Relaxed structures: TaAu3

In TaAu3, every Au atom was replaced by Cu, Zn or Ag. Each began in the structure of TaAu3, and the atoms and the lattice relaxed within its symmetry.

TaAu3 (P-6m2), relaxed in MS2 (GPAW):
{"group": "P-6m2", "cell": {"a": 2.918, "c": 9.355}, "sites": [["Au", "1b", 0, 0, 0.5], ["Au", "2h", "1/3", "2/3", 0.2431], ["Ta", "1a", 0, 0, 0]]}

TaCu3 (P-6m2), relaxed in MS2 (GPAW):
{"group": "P-6m2", "cell": {"a": 2.699, "c": 8.462}, "sites": [["Cu", "1b", 0, 0, 0.5], ["Cu", "2h", "1/3", "2/3", 0.2664], ["Ta", "1a", 0, 0, 0]]}

TaZn3 (P-6m2), relaxed in MS2 (GPAW):
{"group": "P-6m2", "cell": {"a": 2.814, "c": 8.798}, "sites": [["Ta", "1a", 0, 0, 0], ["Zn", "1b", 0, 0, 0.5], ["Zn", "2h", "1/3", "2/3", 0.2622]]}

TaAg3 (P-6m2), relaxed in r2SCAN (our DFT code):
{"group": "P-6m2", "cell": {"a": 2.88, "c": 9.706}, "sites": [["Ag", "1b", 0, 0, 0.5], ["Ag", "2h", "1/3", "2/3", 0.2513], ["Ta", "1a", 0, 0, 0]]}

TaAg3 (P-6m2), relaxed in MS2 (GPAW):
{"group": "P-6m2", "cell": {"a": 2.857, "c": 9.59}, "sites": [["Ag", "1b", 0, 0, 0.5], ["Ag", "2h", "1/3", "2/3", 0.2514], ["Ta", "1a", 0, 0, 0]]}

TaZn3 (P-6m2), held on the lattice of TaAu3, relaxed in r2SCAN (our DFT code):
{"group": "P-6m2", "cell": {"a": 2.942, "c": 9.414}, "sites": [["Ta", "1a", 0, 0, 0], ["Zn", "1b", 0, 0, 0.5], ["Zn", "2h", "1/3", "2/3", 0.2539]]}

TaZn3 (P-6m2), held on the lattice of TaAu3, relaxed in PBEsol (our DFT code):
{"group": "P-6m2", "cell": {"a": 2.918, "c": 9.313}, "sites": [["Ta", "1a", 0, 0, 0], ["Zn", "1b", 0, 0, 0.5], ["Zn", "2h", "1/3", "2/3", 0.2546]]}

TaZn3 (P-6m2), held on the lattice of TaAu3, relaxed in MS2 (GPAW):
{"group": "P-6m2", "cell": {"a": 2.918, "c": 9.356}, "sites": [["Ta", "1a", 0, 0, 0], ["Zn", "1b", 0, 0, 0.5], ["Zn", "2h", "1/3", "2/3", 0.2542]]}
